Relaxed structures: Rb2CdSe2O6

In Rb2CdSe2O6, every Rb atom was replaced by Na, K or Cs. Each began in the structure of Rb2CdSe2O6, and the atoms and the lattice relaxed within its symmetry.

Rb2CdSe2O6 (R-3m), relaxed in LDA (VASP):
{"group": "R-3m", "cell": {"a": 5.675, "c": 19.127}, "sites": [["Cd", "3a", 0, 0, 0], ["O", "18h", 0.0193, 0.5096, 0.255], ["Rb", "6c", 0, 0, 0.1962], ["Se", "6c", 0, 0, 0.3734]]}

Na2CdSe2O6 (R-3m), unstable to distortion according to a learned potential, relaxed in LDA (VASP):
{"group": "R-3m", "cell": {"a": 5.54, "c": 17.378}, "sites": [["Cd", "3a", 0, 0, 0], ["Na", "6c", 0, 0, 0.1869], ["O", "18h", 0.0112, 0.5056, 0.2443], ["Se", "6c", 0, 0, 0.3811]]}

K2CdSe2O6 (R-3m), relaxed in LDA (VASP):
{"group": "R-3m", "cell": {"a": 5.622, "c": 18.398}, "sites": [["Cd", "3a", 0, 0, 0], ["K", "6c", 0, 0, 0.1958], ["O", "18h", 0.0164, 0.5082, 0.2508], ["Se", "6c", 0, 0, 0.3764]]}

Cs2CdSe2O6 (R-3m), relaxed in LDA (VASP):
{"group": "R-3m", "cell": {"a": 5.752, "c": 20.16}, "sites": [["Cd", "3a", 0, 0, 0], ["Cs", "6c", 0, 0, 0.1972], ["O", "18h", 0.023, 0.5115, 0.2604], ["Se", "6c", 0, 0, 0.3698]]}

Cs2CdSe2O6 (R-3m), held on the lattice of Rb2CdSe2O6, relaxed in LDA (VASP):
{"group": "R-3m", "cell": {"a": 5.676, "c": 19.126}, "sites": [["Cd", "3a", 0, 0, 0], ["Cs", "6c", 0, 0, 0.1963], ["O", "18h", 0.0216, 0.5108, 0.2575], ["Se", "6c", 0, 0, 0.3703]]}
